Relaxed structures: B4N3P

Films of B4N3P with (010) faces were cut to different thicknesses. Each has the bulk's composition, and bare surfaces. Indices refer to the conventional cell of the ordered crystal (Cm). The in-plane lattice was held at the bulk's, and all atoms relaxed.

B4N3P (Cm), relaxed in PBEsol (VASP):
{"group": "Cm", "cell": {"a": 5.968, "b": 2.571, "c": 9.253, "beta": 92.62}, "sites": [["B", "2a", 0.0494, 0, 0.9721], ["B", "2a", 0.4299, 0, 0.2719], ["B", "2a", 0.4563, 0.5, 0.5083], ["B", "2a", 0.4946, 0, 0.7409], ["N", "2a", 0.0303, 0.5, 0.8983], ["N", "2a", 0.4475, 0, 0.4325], ["N", "2a", 0.4782, 0.5, 0.6656], ["P", "2a", 0.1192, 0, 0.1781]]}

The (010) surface of B4N3P (Cm), 3.9 Å film, relaxed in PBEsol (VASP):
24
Lattice="9.2545 -0.0223 0 -0.2573 5.9615 0 0 0 15.5835" pbc="T T F"
N 0.933 0.66 6.501
N 3.05 2.187 6.539
N 5.175 0.822 6.562
P 7.602 2.323 6.583
B 6.568 0.715 6.661
B 2.355 0.835 6.722
B 4.462 2.167 6.727
B 0.255 1.94 6.87
N 3.056 0.014 7.792
B 4.446 0.25 7.792
B 0.247 0.269 7.792
B 2.36 2.699 7.792
N 0.94 2.888 7.792
N 5.085 3.082 7.792
B 6.504 3.51 7.792
P 7.284 5.401 7.792
B 0.255 1.94 8.714
B 6.568 0.715 8.923
B 2.355 0.835 8.861
B 4.462 2.167 8.856
N 5.175 0.822 9.021
N 3.05 2.187 9.044
P 7.602 2.323 9.001
N 0.933 0.66 9.082

The (010) surface of B4N3P (Cm), 5.2 Å film, relaxed in PBEsol (VASP):
32
Lattice="9.2545 -0.0223 0 -0.2573 5.9615 0 0 0 16.8752" pbc="T T F"
P 7.644 2.329 6.173
B 6.624 0.779 6.606
N 0.926 0.677 6.691
N 5.211 0.903 6.749
N 3.007 2.195 6.715
B 2.354 0.881 6.91
B 0.121 1.914 6.867
B 4.461 2.185 6.88
P 7.297 5.368 7.595
N 5.153 3.187 7.689
B 6.691 3.351 7.656
B -0.035 5.888 7.741
N 3.114 0.048 7.835
B 2.248 2.773 7.84
B 4.557 0.296 7.936
N 0.768 2.783 7.865
B 4.428 3.277 8.94
N 2.986 3.028 9.04
N 0.64 5.764 9.011
B 2.119 5.754 9.035
B 0.093 2.908 9.134
N 5.281 0.206 9.186
B 6.819 0.371 9.219
P 7.425 2.388 9.28
B 2.225 3.862 9.966
B -0.008 4.895 10.008
B 4.333 5.165 9.995
N 5.082 3.883 10.127
N 0.797 3.657 10.184
N 2.879 5.176 10.16
B 6.495 3.76 10.27
P 7.515 5.31 10.702

The (010) surface of B4N3P (Cm), 6.5 Å film, relaxed in PBEsol (VASP):
40
Lattice="9.2545 -0.0223 0 -0.2573 5.9615 0 0 0 18.1669" pbc="T T F"
P 7.65 2.323 6.103
B 6.618 0.791 6.589
N 0.902 0.709 6.834
N 5.203 0.908 6.76
B 0.125 1.977 6.898
N 3.017 2.185 6.852
B 2.339 0.878 7.018
B 4.47 2.201 6.99
P 7.298 5.325 7.519
B 6.692 3.358 7.572
N 0.806 2.935 7.817
N 5.159 3.237 7.755
B -0.047 5.803 7.788
N 2.833 5.881 7.823
B 4.531 0.143 7.852
B 2.274 2.943 7.859
N 5.277 0.054 9.083
B 6.777 0.307 9.083
P 7.45 2.428 9.083
B 0.105 2.883 9.083
N 2.995 3.284 9.083
B 4.49 3.344 9.083
N 0.624 5.613 9.083
B 2.117 5.665 9.083
B 4.531 0.143 10.315
N 0.806 2.935 10.35
B 2.274 2.943 10.308
N 2.833 5.881 10.344
N 5.159 3.237 10.412
B -0.047 5.803 10.379
B 6.692 3.358 10.595
P 7.298 5.325 10.648
B 2.339 0.878 11.149
B 4.47 2.201 11.177
N 0.902 0.709 11.333
B 0.125 1.977 11.269
N 3.017 2.185 11.315
N 5.203 0.908 11.407
B 6.618 0.791 11.578
P 7.65 2.323 12.064
